Relaxed structures: Pb3CdS4

In Pb3CdS4, one Pb atom in 9 (5-fold site) was replaced by Ag or In. All runs used one cell of 24 atoms, in which the atoms and the lattice relaxed.

Pb3CdS4 (Imm2), relaxed in r2SCAN+rVV10 (our DFT code):
{"group": "Imm2", "cell": {"a": 3.997, "b": 8.321, "c": 11.946}, "sites": [["Cd", "2b", 0, 0.5, 0.8421], ["Pb", "2a", 0, 0, 0.8841], ["Pb", "4d", 0, 0.2526, 0.1308], ["S", "2a", 0, 0, 0.6618], ["S", "2b", 0, 0.5, 0.6252], ["S", "4d", 0, 0.2215, 0.3626]]}

Pb3CdS4 (Imm2), relaxed in rVV10 (our DFT code):
{"group": "Imm2", "cell": {"a": 4.054, "b": 8.478, "c": 12.077}, "sites": [["Cd", "2b", 0, 0.5, 0.8426], ["Pb", "2a", 0, 0, 0.8831], ["Pb", "4d", 0, 0.253, 0.1305], ["S", "2a", 0, 0, 0.6587], ["S", "2b", 0, 0.5, 0.6241], ["S", "4d", 0, 0.2214, 0.3653]]}

Pb3CdS4 (Imm2), relaxed in vdW-DF3-opt2 (Quantum ESPRESSO):
{"group": "Imm2", "cell": {"a": 3.996, "b": 8.339, "c": 11.865}, "sites": [["Cd", "2b", 0, 0.5, 0.8428], ["Pb", "2a", 0, 0, 0.8846], ["Pb", "4d", 0, 0.2529, 0.1301], ["S", "2a", 0, 0, 0.6586], ["S", "2b", 0, 0.5, 0.6234], ["S", "4d", 0, 0.2217, 0.3652]]}

Pb3CdS4 (Imm2), relaxed in LDA (CP2K):
{"group": "Imm2", "cell": {"a": 3.941, "b": 8.166, "c": 11.607}, "sites": [["Cd", "2b", 0, 0.5, 0.845], ["Pb", "2a", 0, 0, 0.8842], ["Pb", "4d", 0, 0.2521, 0.1302], ["S", "2a", 0, 0, 0.6581], ["S", "2b", 0, 0.5, 0.6225], ["S", "4d", 0, 0.2229, 0.3649]]}

Ag substituting for Pb (5-fold site) in Pb3CdS4 (Imm2), 1 in 9, relaxed in r2SCAN+rVV10 (our DFT code):
24
Lattice="0 8.22 0.0267 5.856 -4.1299 -6.0459 -5.856 4.09 -6.0191" pbc="T T T"
Pb 0.035 8.143 -10.574
Cd 0.041 4.136 -10.122
S 3.749 -0.229 -7.912
Ag 1.952 6.111 -7.856
S 0.155 7.991 -7.886
Pb -1.916 1.992 -7.6
S -3.904 3.974 -7.553
Pb 1.952 1.97 -7.523
S 0.142 4.268 -7.504
S 3.762 4.268 -7.504
Pb -1.948 6.171 -7.541
Pb 1.952 4.237 -4.739
S -3.904 9.934 -4.727
Pb -1.987 4.053 -4.554
S 3.978 -1.813 -4.338
S 0.028 1.85 -4.307
S 3.876 1.85 -4.307
S -0.074 6.407 -4.311
Cd 1.952 -0.019 -4.151
S -3.904 6.299 -4.237
Cd -1.993 8.266 -4.076
S 1.952 4.229 -2.017
Pb -0.036 6.122 -1.554
Pb -0.004 2.081 -1.522

Ag substituting for Pb (5-fold site) in Pb3CdS4 (Imm2), 1 in 9, relaxed in rVV10 (our DFT code):
24
Lattice="0 8.3654 0.0371 5.9506 -4.2104 -6.1214 -5.9506 4.155 -6.0842" pbc="T T T"
Pb 0.032 -0.068 -10.705
Cd 0.038 4.199 -10.248
S 3.814 -0.238 -7.968
Ag 1.984 6.218 -7.909
S 0.154 8.127 -7.93
Pb -1.948 2.009 -7.655
Pb 1.984 1.993 -7.608
S -3.967 4.043 -7.627
S 0.146 4.328 -7.583
S 3.821 4.328 -7.583
Pb -1.987 6.269 -7.636
Pb 1.984 4.319 -4.793
S -3.967 10.094 -4.784
Pb -2.015 4.143 -4.584
S 4.052 -1.853 -4.397
S 0.034 1.874 -4.405
S 3.933 1.874 -4.405
S -0.085 6.513 -4.359
S -3.967 6.396 -4.324
Cd 1.984 -0.028 -4.206
Cd -2.021 8.409 -4.126
S 1.984 4.285 -2.017
Pb 0.004 2.114 -1.552
Pb -0.036 6.22 -1.533

Ag substituting for Pb (5-fold site) in Pb3CdS4 (Imm2), 1 in 9, relaxed in vdW-DF3-opt2 (Quantum ESPRESSO):
24
Lattice="0 8.233 0.0334 5.8593 -4.1415 -6.008 -5.8593 4.0915 -5.9746" pbc="T T T"
Pb 0.031 8.161 -10.493
Cd 0.033 4.133 -10.059
S -3.906 8.317 -7.953
S 3.751 -0.235 -7.822
Ag 1.953 6.116 -7.8
S 0.155 7.998 -7.788
Pb -1.906 1.981 -7.518
Pb 1.953 1.965 -7.466
S -3.906 3.98 -7.477
Pb -1.965 6.175 -7.486
S 0.145 4.269 -7.435
S 3.761 4.269 -7.435
Pb 1.953 4.246 -4.722
S -3.906 9.949 -4.69
Pb -1.984 4.07 -4.519
S 3.988 -1.823 -4.322
S 0.034 1.851 -4.318
S 3.872 1.851 -4.318
S -0.082 6.41 -4.289
S -3.906 6.304 -4.247
Cd 1.953 -0.034 -4.129
Cd -1.987 8.274 -4.051
Pb 0.012 2.083 -1.511
Pb -0.048 6.122 -1.51

Ag substituting for Pb (5-fold site) in Pb3CdS4 (Imm2), 1 in 9, relaxed in LDA (CP2K):
24
Lattice="0 8.0736 0.0253 5.778 -4.0558 -5.8838 -5.778 4.0178 -5.8585" pbc="T T T"
Pb 0.027 -0.043 -10.315
Cd 0.033 4.064 -9.878
S -3.852 8.165 -7.787
S 3.696 -0.229 -7.67
Ag 1.926 6.001 -7.67
S 0.156 7.844 -7.645
Pb -1.886 1.96 -7.369
Pb 1.926 1.936 -7.318
S -3.852 3.914 -7.325
S 0.147 4.2 -7.281
S 3.705 4.2 -7.281
Pb -1.932 6.057 -7.342
Pb 1.926 4.133 -4.605
S -3.852 9.758 -4.62
Pb -1.953 4.013 -4.431
S 3.935 -1.795 -4.229
S 0.038 1.831 -4.224
S 3.814 1.831 -4.224
S -3.852 6.165 -4.153
S -0.083 6.278 -4.203
Cd 1.926 -0.032 -4.071
Cd -1.959 8.12 -3.994
Pb 0.006 2.039 -1.484
Pb -0.04 6.016 -1.485

In substituting for Pb (5-fold site) in Pb3CdS4 (Imm2), 1 in 9, spin-polarized, relaxed in r2SCAN+rVV10 (our DFT code):
24
Lattice="0 8.276 0.0638 5.9513 -4.1858 -6.0056 -5.9513 4.0903 -5.9419" pbc="T T T"
Pb 0.002 -0.052 -10.535
Cd -0.004 4.077 -10.033
S 3.87 -0.212 -7.858
S -3.968 8.264 -7.88
S 0.098 8.064 -7.794
In 1.984 6.105 -7.721
Pb -1.958 1.959 -7.469
Pb 1.984 1.971 -7.454
Pb -1.996 6.172 -7.515
S -3.968 3.97 -7.429
S 0.075 4.151 -7.417
S 3.893 4.151 -7.417
Pb 1.984 4.318 -4.669
Pb -1.986 4.134 -4.53
S 4.001 -1.866 -4.288
S -0.003 1.801 -4.327
S 3.971 1.801 -4.327
S -3.968 10.066 -4.329
S -3.968 6.398 -4.23
S -0.033 6.41 -4.224
Cd 1.984 -0.007 -4.092
Cd -1.98 8.263 -4.027
Pb 0.013 2.082 -1.574
Pb -0.025 6.145 -1.464

In substituting for Pb (5-fold site) in Pb3CdS4 (Imm2), 1 in 9, spin-polarized, relaxed in rVV10 (our DFT code):
24
Lattice="0 8.4348 0.0521 6.039 -4.2571 -6.07 -6.039 4.1777 -6.0179" pbc="T T T"
Pb 0.002 -0.016 -10.647
Cd -0.006 4.175 -10.16
S -4.026 8.431 -7.954
S 3.94 -0.185 -7.912
S 0.086 8.249 -7.86
In 2.013 6.242 -7.828
Pb -1.982 2.009 -7.553
Pb -2.03 6.304 -7.612
Pb 2.013 2.01 -7.542
S -4.026 4.074 -7.51
S 0.067 4.235 -7.494
S 3.96 4.235 -7.494
Pb 2.013 4.361 -4.708
Pb -2.015 4.241 -4.577
S 4.07 -1.891 -4.364
S 0.009 1.844 -4.413
S 4.017 1.844 -4.413
S -4.026 10.236 -4.447
S -4.026 6.506 -4.319
S -0.044 6.544 -4.312
Cd 2.013 -0.008 -4.144
Cd -2.007 8.432 -4.09
Pb 0.017 2.126 -1.594
Pb -0.031 6.266 -1.483

In substituting for Pb (5-fold site) in Pb3CdS4 (Imm2), 1 in 9, spin-polarized, relaxed in LDA (CP2K) (doubtful):
24
Lattice="0 8.1479 0.0604 5.8529 -4.1199 -5.8284 -5.8529 4.028 -5.768" pbc="T T T"
Pb -0.003 -0.041 -10.226
Cd -0.006 4.013 -9.783
S 3.798 -0.221 -7.568
S -3.902 8.149 -7.591
In 1.951 5.995 -7.545
S 0.104 7.927 -7.508
Pb -1.919 1.944 -7.252
Pb -1.965 6.079 -7.264
Pb 1.951 1.934 -7.219
S -3.902 3.917 -7.176
S 0.084 4.11 -7.165
S 3.818 4.11 -7.165
Pb 1.951 4.16 -4.5
Pb -1.948 4.079 -4.397
S -3.902 9.895 -4.312
S 3.932 -1.829 -4.205
S 0.006 1.812 -4.208
S 3.896 1.812 -4.208
S -3.902 6.269 -4.115
S -0.03 6.319 -4.145
Cd 1.951 -0.008 -4.006
Cd -1.945 8.133 -3.955
Pb 0.014 2.051 -1.496
Pb -0.031 6.064 -1.424
